Relaxed structures: Hf3Zr3Ti2N8

One point defect at a time was put into Hf3Zr3Ti2N8: Ti vacancy (site 2 of 2); Zr-on-Ti antisite (site 2 of 2); Zr vacancy (site 2 of 3). The perfect cell has 48 atoms. Its lattice was held, and the atoms relaxed.

Hf3Zr3Ti2N8 (Cm), relaxed in r2SCAN:
{"group": "Cm", "cell": {"a": 10.538, "b": 3.172, "c": 11.002, "beta": 99.98}, "sites": [["Hf", "2a", 0.0025, 0.5, 0.7539], ["Hf", "2a", 0.2493, 0.5, 0.6294], ["Hf", "2a", 0.4984, 0.5, 0.0012], ["N", "2a", 0.1186, 0, 0.1856], ["N", "2a", 0.1255, 0.5, 0.9362], ["N", "2a", 0.1255, 0.5, 0.4361], ["N", "2a", 0.1256, 0, 0.6919], ["N", "2a", 0.3725, 0, 0.5672], ["N", "2a", 0.3733, 0.5, 0.8142], ["N", "2a", 0.3789, 0, 0.0606], ["N", "2a", 0.38, 0.5, 0.3078], ["Ti", "2a", 0.002, 0.5, 0.2515], ["Ti", "2a", 0.2491, 0, 0.8752], ["Zr", "2a", 0.2479, 0, 0.3708], ["Zr", "2a", 0.2525, 0.5, 0.1231], ["Zr", "2a", 0.4984, 0.5, 0.4954]]}

Hf3Zr3Ti2N8 (Cm), relaxed in PBEsol:
{"group": "Cm", "cell": {"a": 10.467, "b": 3.15, "c": 10.926, "beta": 99.96}, "sites": [["Hf", "2a", 0.0014, 0.5, 0.7535], ["Hf", "2a", 0.249, 0.5, 0.6287], ["Hf", "2a", 0.4988, 0.5, 0.0008], ["N", "2a", 0.1186, 0, 0.1864], ["N", "2a", 0.1249, 0.5, 0.4347], ["N", "2a", 0.1259, 0, 0.6928], ["N", "2a", 0.1266, 0.5, 0.9359], ["N", "2a", 0.3717, 0.5, 0.8147], ["N", "2a", 0.3728, 0, 0.5663], ["N", "2a", 0.3783, 0, 0.061], ["N", "2a", 0.381, 0.5, 0.3079], ["Ti", "2a", 0.0017, 0.5, 0.2509], ["Ti", "2a", 0.2492, 0, 0.8756], ["Zr", "2a", 0.2491, 0, 0.3711], ["Zr", "2a", 0.252, 0.5, 0.1234], ["Zr", "2a", 0.4989, 0.5, 0.4963]]}

Hf3Zr3Ti2N8 (Cm), relaxed in r2SCAN+D3(BJ)-ATM:
{"group": "Cm", "cell": {"a": 10.515, "b": 3.165, "c": 10.978, "beta": 99.97}, "sites": [["Hf", "2a", 0.0023, 0.5, 0.7538], ["Hf", "2a", 0.2492, 0.5, 0.6293], ["Hf", "2a", 0.4985, 0.5, 0.0011], ["N", "2a", 0.1186, 0, 0.1857], ["N", "2a", 0.1255, 0.5, 0.436], ["N", "2a", 0.1256, 0.5, 0.9361], ["N", "2a", 0.1256, 0, 0.692], ["N", "2a", 0.3725, 0, 0.5671], ["N", "2a", 0.373, 0.5, 0.8143], ["N", "2a", 0.3789, 0, 0.0606], ["N", "2a", 0.3802, 0.5, 0.3078], ["Ti", "2a", 0.002, 0.5, 0.2514], ["Ti", "2a", 0.2492, 0, 0.8753], ["Zr", "2a", 0.2481, 0, 0.3708], ["Zr", "2a", 0.2525, 0.5, 0.1231], ["Zr", "2a", 0.4984, 0.5, 0.4955]]}

A neutral Ti vacancy (site 2 of 2) in Hf3Zr3Ti2N8 (Cm), 48-atom cell, relaxed in r2SCAN:
47
Lattice="5.269 4.7577 0.0024 -5.269 4.7577 -0.0024 -1.9111 0 10.8345" pbc="T T T"
N -1.461 1.586 0.681
N -1.459 4.758 0.696
N -1.461 7.93 0.681
Ti -2.881 3.144 1.338
Ti -2.881 6.371 1.338
Ti 2.4 4.758 1.426
N 0.968 3.172 2.017
N -4.31 4.758 1.975
N 0.968 6.343 2.017
Hf -0.503 1.589 2.661
Hf -0.487 4.758 2.665
Hf -0.503 7.927 2.661
N -1.907 3.177 3.336
N -1.907 6.339 3.336
N 3.365 4.758 3.364
Hf -3.343 4.758 3.945
Hf 1.945 3.167 4.037
Hf 1.945 6.349 4.037
N 0.53 1.585 4.704
N 0.529 4.758 4.69
N 0.53 7.93 4.704
Zr -0.936 3.186 5.501
Zr -6.209 4.758 5.469
Zr -0.936 6.329 5.501
N -2.406 4.758 5.977
N -2.388 1.578 6.13
N -2.388 7.938 6.13
Zr -3.713 3.212 6.836
Zr 1.412 4.758 6.847
Zr -3.713 6.303 6.836
N 0.027 3.075 7.457
N -5.306 4.758 7.485
N 0.027 6.441 7.457
Ti -1.425 1.658 8.113
Ti -1.425 7.857 8.113
N 2.449 4.758 8.819
N -2.891 3.088 8.852
N -2.891 6.428 8.852
Zr 0.854 3.209 9.501
Zr -4.327 4.758 9.478
Zr 0.854 6.306 9.501
N -0.53 1.579 10.173
N -0.53 7.936 10.173
N -0.505 4.758 10.306
Hf -1.912 3.189 10.769
Hf 3.351 4.758 10.807
Hf -1.912 6.326 10.769

A neutral Ti vacancy (site 2 of 2) in Hf3Zr3Ti2N8 (Cm), 48-atom cell, relaxed in PBEsol:
47
Lattice="5.2336 4.7254 0.0033 -5.2336 4.7254 -0.0033 -1.8964 0 10.7597" pbc="T T T"
N -1.463 1.576 0.68
N -1.458 4.725 0.694
N -1.463 7.875 0.68
Ti -2.861 3.132 1.323
Ti -2.861 6.319 1.323
Ti 2.389 4.725 1.41
N 0.981 3.151 1.997
N -4.262 4.725 1.954
N 0.981 6.299 1.997
Hf -0.486 1.575 2.647
Hf -0.486 7.875 2.647
Hf -0.475 4.725 2.651
N -1.896 3.154 3.304
N 3.34 4.725 3.334
N -1.896 6.297 3.304
Hf -3.319 4.725 3.928
Hf 1.934 3.145 4.016
Hf 1.934 6.305 4.016
N 0.523 1.575 4.681
N 0.52 4.725 4.667
N 0.523 7.876 4.681
Zr -6.168 4.725 5.42
Zr -0.932 3.163 5.452
Zr -0.932 6.288 5.452
N -2.384 4.725 5.951
N -2.368 1.568 6.1
N -2.368 7.883 6.1
Zr -3.706 3.19 6.779
Zr 1.397 4.725 6.794
Zr -3.706 6.26 6.779
N 0.01 3.059 7.411
N -5.283 4.725 7.436
N 0.01 6.392 7.411
Ti -1.421 1.641 8.065
Ti -1.421 7.81 8.065
N -2.861 3.07 8.781
N 2.435 4.725 8.751
N -2.861 6.381 8.781
Zr 0.859 3.187 9.433
Zr -4.285 4.725 9.41
Zr 0.859 6.264 9.433
N -0.517 1.569 10.098
N -0.517 7.882 10.098
N -0.493 4.725 10.233
Hf -1.901 3.165 10.705
Hf 3.328 4.725 10.737
Hf -1.901 6.285 10.705

A neutral Ti vacancy (site 2 of 2) in Hf3Zr3Ti2N8 (Cm), 48-atom cell, relaxed in r2SCAN+D3(BJ)-ATM:
47
Lattice="5.2576 4.7475 0.0026 -5.2576 4.7475 -0.0026 -1.9065 0 10.8111" pbc="T T T"
N -1.459 1.582 0.68
N -1.457 4.748 0.695
N -1.459 7.913 0.68
Ti -2.874 3.139 1.335
Ti -2.874 6.356 1.335
Ti 2.395 4.748 1.422
N 0.969 3.165 2.011
N -4.298 4.748 1.97
N 0.969 6.33 2.011
Hf -0.5 1.585 2.656
Hf -0.484 4.748 2.66
Hf -0.5 7.91 2.656
N -1.903 3.17 3.328
N -1.903 6.325 3.328
N 3.358 4.748 3.356
Hf -3.335 4.748 3.937
Hf 1.942 3.16 4.029
Hf 1.942 6.335 4.029
N 0.529 1.581 4.695
N 0.528 4.748 4.681
N 0.529 7.914 4.695
Zr -0.935 3.179 5.488
Zr -6.196 4.748 5.456
Zr -0.935 6.316 5.488
N -2.4 4.748 5.967
N -2.383 1.574 6.118
N -2.383 7.921 6.118
Zr -3.707 3.206 6.82
Zr 1.407 4.748 6.832
Zr -3.707 6.289 6.82
N 0.024 3.07 7.442
N 0.024 6.425 7.442
N -5.297 4.748 7.47
Ti -1.423 1.655 8.097
Ti -1.423 7.841 8.097
N -2.882 3.083 8.832
N 2.445 4.748 8.799
N -2.882 6.412 8.832
Zr 0.854 3.203 9.48
Zr -4.315 4.748 9.457
Zr 0.854 6.292 9.48
N -0.528 1.575 10.151
N -0.528 7.92 10.151
N -0.503 4.748 10.283
Hf -1.908 3.182 10.747
Hf -1.908 6.313 10.747
Hf 3.344 4.748 10.784

A neutral Zr-on-Ti antisite (site 2 of 2) in Hf3Zr3Ti2N8 (Cm), 48-atom cell, relaxed in r2SCAN:
48
Lattice="5.269 4.7577 0.0024 -5.269 4.7577 -0.0024 -1.9111 0 10.8345" pbc="T T T"
Hf 0.01 3.16 0.014
Hf 0.01 6.355 0.014
N -1.449 1.58 0.701
N -1.449 4.758 0.696
N -1.449 7.936 0.701
Ti 2.395 4.758 1.346
Ti -2.862 3.178 1.354
Ti -2.862 6.337 1.354
N 0.983 3.169 2.019
N -4.292 4.758 2.008
N 0.983 6.346 2.019
Hf -0.495 1.586 2.669
Hf -0.497 4.758 2.67
Hf -0.495 7.929 2.669
N -1.913 3.17 3.333
N 3.359 4.758 3.336
N -1.913 6.345 3.333
Hf 1.936 3.173 4.014
Hf -3.332 4.758 4.008
Hf 1.936 6.342 4.014
N 0.521 1.582 4.68
N 0.522 4.758 4.683
N 0.521 7.934 4.68
Zr -0.94 3.162 5.442
Zr -0.94 6.354 5.442
Zr -6.216 4.758 5.461
N -2.397 1.589 6.101
N -2.409 4.758 6.058
N -2.397 7.927 6.101
Zr -3.83 3.168 6.803
Zr 1.473 4.758 6.805
Zr -3.83 6.348 6.803
N -0.028 3.135 7.485
N -5.327 4.758 7.499
N -0.028 6.381 7.485
Ti -1.454 1.552 8.102
Zr -1.445 4.758 8.128
Ti -1.454 7.963 8.102
N -2.836 3.135 8.841
N 2.462 4.758 8.828
N -2.836 6.381 8.841
Zr 0.944 3.164 9.513
Zr -4.356 4.758 9.513
Zr 0.944 6.351 9.513
N -0.524 1.589 10.184
N -0.51 4.758 10.23
N -0.524 7.927 10.184
Hf -7.16 4.758 10.826

A neutral Zr-on-Ti antisite (site 2 of 2) in Hf3Zr3Ti2N8 (Cm), 48-atom cell, relaxed in PBEsol:
48
Lattice="5.2336 4.7254 0.0033 -5.2336 4.7254 -0.0033 -1.8964 0 10.7597" pbc="T T T"
Hf 0.004 3.14 0.015
Hf 0.004 6.311 0.015
N -1.453 1.569 0.698
N -1.453 4.725 0.694
N -1.453 7.881 0.698
Ti -2.845 3.154 1.34
Ti 2.38 4.725 1.337
Ti -2.845 6.297 1.34
N 0.993 3.148 2
N -4.247 4.725 1.986
N 0.993 6.303 2
Hf -0.481 1.574 2.654
Hf -0.481 4.725 2.655
Hf -0.481 7.876 2.654
N -1.901 3.149 3.3
N 3.335 4.725 3.307
N -1.901 6.302 3.3
Hf 1.926 3.151 3.995
Hf -3.308 4.725 3.984
Hf 1.926 6.299 3.995
N 0.515 1.571 4.658
N 0.515 4.725 4.662
N 0.515 7.879 4.658
Zr -0.936 3.141 5.396
Zr -6.175 4.725 5.411
Zr -0.936 6.31 5.396
N -2.388 4.725 6.025
N -2.376 1.577 6.075
N -2.376 7.874 6.075
Zr -3.808 3.149 6.752
Zr 1.452 4.725 6.756
Zr -3.808 6.302 6.752
N -0.033 3.11 7.431
N -5.3 4.725 7.444
N -0.033 6.341 7.431
Ti -1.438 1.546 8.055
Zr -1.433 4.725 8.077
Ti -1.438 7.905 8.055
N -2.818 3.11 8.772
N 2.448 4.725 8.758
N -2.818 6.341 8.772
Zr 0.941 3.146 9.445
Zr -4.319 4.725 9.442
Zr 0.941 6.305 9.445
N -0.513 1.577 10.11
N -0.513 7.874 10.11
N -0.497 4.725 10.162
Hf -7.118 4.725 10.752

A neutral Zr-on-Ti antisite (site 2 of 2) in Hf3Zr3Ti2N8 (Cm), 48-atom cell, relaxed in r2SCAN+D3(BJ)-ATM:
48
Lattice="5.2576 4.7475 0.0026 -5.2576 4.7475 -0.0026 -1.9065 0 10.8111" pbc="T T T"
Hf 0.009 3.154 0.014
Hf 0.009 6.341 0.014
N -1.448 1.576 0.7
N -1.448 4.748 0.695
N -1.448 7.919 0.7
Ti -2.856 3.171 1.35
Ti 2.389 4.748 1.343
Ti -2.856 6.325 1.35
N 0.984 3.162 2.014
N -4.281 4.748 2.002
N 0.984 6.333 2.014
Hf -0.492 1.583 2.664
Hf -0.493 4.748 2.664
Hf -0.492 7.912 2.664
N -1.909 3.163 3.324
N 3.352 4.748 3.328
N -1.909 6.332 3.324
Hf 1.933 3.167 4.007
Hf -3.324 4.748 3.999
Hf 1.933 6.328 4.007
N 0.521 1.578 4.671
N 0.521 4.748 4.674
N 0.521 7.917 4.671
Zr -0.938 3.155 5.429
Zr -6.202 4.748 5.447
Zr -0.938 6.34 5.429
N -2.403 4.748 6.045
N -2.391 1.585 6.089
N -2.391 7.91 6.089
Zr -3.822 3.162 6.788
Zr 1.468 4.748 6.79
Zr -3.822 6.333 6.788
N -0.029 3.127 7.469
N -5.317 4.748 7.483
N -0.029 6.368 7.469
Ti -1.451 1.55 8.086
Zr -1.442 4.748 8.111
Ti -1.451 7.945 8.086
N -2.83 3.127 8.821
N 2.457 4.748 8.809
N -2.83 6.368 8.821
Zr 0.943 3.158 9.492
Zr -4.345 4.748 9.491
Zr 0.943 6.337 9.492
N -0.522 1.585 10.161
N -0.508 4.748 10.209
N -0.522 7.91 10.161
Hf -7.145 4.748 10.802

A neutral Zr vacancy (site 2 of 3) in Hf3Zr3Ti2N8 (Cm), 48-atom cell, relaxed in r2SCAN:
47
Lattice="5.269 4.7577 0.0024 -5.269 4.7577 -0.0024 -1.9111 0 10.8345" pbc="T T T"
Hf -5.235 4.758 0.047
N -1.447 1.585 0.687
N -1.434 4.758 0.659
N -1.447 7.931 0.687
Ti 2.41 4.758 1.335
Ti -2.861 3.208 1.353
Ti -2.861 6.308 1.353
N 0.988 3.174 2.015
N -4.294 4.758 2.045
N 0.988 6.342 2.015
Hf -0.503 4.758 2.623
Hf -0.488 1.6 2.685
Hf -0.488 7.916 2.685
N 3.366 4.758 3.338
N -1.902 3.162 3.367
N -1.902 6.354 3.367
Hf -3.313 4.758 4.025
Hf 1.935 3.205 4.087
Hf 1.935 6.31 4.087
N 0.519 4.758 4.614
N 0.516 1.578 4.707
N 0.516 7.937 4.707
Zr -0.863 3.246 5.496
Zr 4.252 4.758 5.522
Zr -0.863 6.27 5.496
N -2.35 1.636 6.096
N -2.412 4.758 6.135
N -2.35 7.88 6.096
Zr -3.806 3.101 6.814
Zr -3.806 6.415 6.814
N -0.121 3.102 7.521
N -5.323 4.758 7.488
N -0.121 6.414 7.521
Ti -1.554 1.494 8.085
Ti -1.368 4.758 8.075
Ti -1.554 8.021 8.085
N -2.825 3.173 8.81
N -2.825 6.342 8.81
N 2.471 4.758 8.858
Zr 0.946 3.225 9.429
Zr 0.946 6.29 9.429
Zr -4.365 4.758 9.497
N -0.518 1.596 10.156
N -0.529 4.758 10.173
N -0.518 7.92 10.156
Hf -1.902 3.158 10.793
Hf -1.902 6.357 10.793

A neutral Zr vacancy (site 2 of 3) in Hf3Zr3Ti2N8 (Cm), 48-atom cell, relaxed in PBEsol:
47
Lattice="5.2336 4.7254 0.0033 -5.2336 4.7254 -0.0033 -1.8964 0 10.7597" pbc="T T T"
Hf -5.207 4.725 0.039
N -1.45 1.574 0.683
N -1.443 4.725 0.661
N -1.45 7.877 0.683
Ti -2.84 3.166 1.339
Ti 2.395 4.725 1.326
Ti -2.84 6.285 1.339
N 0.998 3.153 1.997
N -4.241 4.725 2.019
N 0.998 6.298 1.997
Hf -0.489 4.725 2.61
Hf -0.476 1.586 2.668
Hf -0.476 7.865 2.668
N -1.89 3.143 3.334
N 3.341 4.725 3.309
N -1.89 6.308 3.334
Hf -3.293 4.725 4.008
Hf 1.926 3.179 4.061
Hf 1.926 6.272 4.061
N 0.513 4.725 4.602
N 0.508 1.569 4.681
N 0.508 7.882 4.681
Zr -0.865 3.212 5.447
Zr -0.865 6.238 5.447
Zr 4.233 4.725 5.469
N -2.338 1.618 6.071
N -2.386 4.725 6.102
N -2.338 7.833 6.071
Zr -3.793 3.086 6.764
Zr -3.793 6.365 6.764
N -5.3 4.725 7.439
N -0.122 3.092 7.467
N -0.122 6.359 7.467
Ti -1.535 1.495 8.035
Ti -1.374 4.725 8.026
Ti -1.535 7.956 8.035
N -2.797 3.148 8.741
N -2.797 6.303 8.741
N 2.451 4.725 8.78
Zr 0.943 3.195 9.367
Zr -4.322 4.725 9.427
Zr 0.943 6.256 9.367
N -0.507 1.584 10.083
N -0.516 4.725 10.098
N -0.507 7.867 10.083
Hf -1.891 3.138 10.726
Hf -1.891 6.313 10.726

A neutral Zr vacancy (site 2 of 3) in Hf3Zr3Ti2N8 (Cm), 48-atom cell, relaxed in r2SCAN+D3(BJ)-ATM:
47
Lattice="5.2576 4.7475 0.0026 -5.2576 4.7475 -0.0026 -1.9065 0 10.8111" pbc="T T T"
Hf -5.224 4.748 0.046
N -1.445 1.581 0.685
N -1.433 4.748 0.658
N -1.445 7.914 0.685
Ti -2.854 3.199 1.349
Ti 2.405 4.748 1.331
Ti -2.854 6.296 1.349
N 0.988 3.167 2.01
N -4.282 4.748 2.039
N 0.988 6.328 2.01
Hf -0.501 4.748 2.618
Hf -0.485 1.596 2.679
Hf -0.485 7.899 2.679
N 3.359 4.748 3.33
N -1.898 3.155 3.359
N -1.898 6.34 3.359
Hf -3.306 4.748 4.017
Hf 1.931 3.198 4.079
Hf 1.931 6.297 4.079
N 0.519 4.748 4.607
N 0.515 1.574 4.697
N 0.515 7.921 4.697
Zr -0.862 3.238 5.482
Zr 4.243 4.748 5.508
Zr -0.862 6.257 5.482
N -2.347 1.63 6.085
N -2.407 4.748 6.123
N -2.347 7.865 6.085
Zr -3.799 3.094 6.799
Zr -3.799 6.401 6.799
N -0.121 3.097 7.504
N -5.313 4.748 7.472
N -0.121 6.398 7.504
Ti -1.551 1.492 8.069
Ti -1.365 4.748 8.06
Ti -1.551 8.003 8.069
N -2.817 3.167 8.79
N 2.465 4.748 8.836
N -2.817 6.328 8.79
Zr 0.945 3.218 9.409
Zr 0.945 6.277 9.409
Zr -4.353 4.748 9.476
N -0.516 1.592 10.134
N -0.516 7.903 10.134
N -0.527 4.748 10.151
Hf -1.898 3.151 10.77
Hf -1.898 6.344 10.77
